Relaxed structures: In2SeS

In In2SeS, one S atom in 8 was replaced by N or As. All runs used one cell of 32 atoms, in which the atoms and the lattice relaxed.

In2SeS (P-6m2), relaxed in PBE+D3(BJ) (VASP):
{"group": "P-6m2", "cell": {"a": 3.953, "c": 16.566}, "sites": [["In", "2g", 0, 0, 0.0841], ["In", "2h", "1/3", "2/3", 0.4155], ["S", "2g", 0, 0, 0.3466], ["Se", "2h", "1/3", "2/3", 0.1644]]}

N substituting for S in In2SeS (P-6m2), 1 in 8, spin-polarized, relaxed in PBE+D3(BJ) (VASP):
{"group": "P3m1", "cell": {"a": 7.875, "c": 16.297}, "sites": [["In", "1a", 0, 0, 0.0859], ["In", "1a", 0, 0, 0.9153], ["In", "1c", "2/3", "1/3", 0.4131], ["In", "1c", "2/3", "1/3", 0.5839], ["In", "3d", 0.0005, 0.5003, 0.0873], ["In", "3d", 0.0008, 0.5004, 0.9162], ["In", "3d", 0.1516, 0.3033, 0.4071], ["In", "3d", 0.1661, 0.3321, 0.5804], ["N", "1a", 0, 0, 0.3689], ["S", "1a", 0, 0, 0.6535], ["S", "3d", 0.0008, 0.5004, 0.3456], ["S", "3d", 0.002, 0.501, 0.6526], ["Se", "1c", "2/3", "1/3", 0.1682], ["Se", "1c", "2/3", "1/3", 0.8348], ["Se", "3d", 0.1657, 0.3314, 0.1689], ["Se", "3d", 0.1668, 0.3337, 0.834]]}

As substituting for S in In2SeS (P-6m2), 1 in 8, spin-polarized, relaxed in PBE+D3(BJ) (VASP):
{"group": "P3m1", "cell": {"a": 7.97, "c": 16.347}, "sites": [["As", "1a", 0, 0, 0.3315], ["In", "1a", 0, 0, 0.0843], ["In", "1a", 0, 0, 0.9141], ["In", "1c", "2/3", "1/3", 0.4151], ["In", "1c", "2/3", "1/3", 0.5862], ["In", "3d", 0.0005, 0.5002, 0.915], ["In", "3d", 0.1619, 0.3238, 0.413], ["In", "3d", 0.1673, 0.3345, 0.585], ["In", "3d", 0.5, 0.0001, 0.0859], ["S", "1a", 0, 0, 0.6541], ["S", "3d", 0.0012, 0.5006, 0.35], ["S", "3d", 0.5001, 0.0002, 0.6553], ["Se", "1c", "2/3", "1/3", 0.166], ["Se", "1c", "2/3", "1/3", 0.8355], ["Se", "3d", 0.1659, 0.3319, 0.1654], ["Se", "3d", 0.167, 0.3339, 0.8348]]}
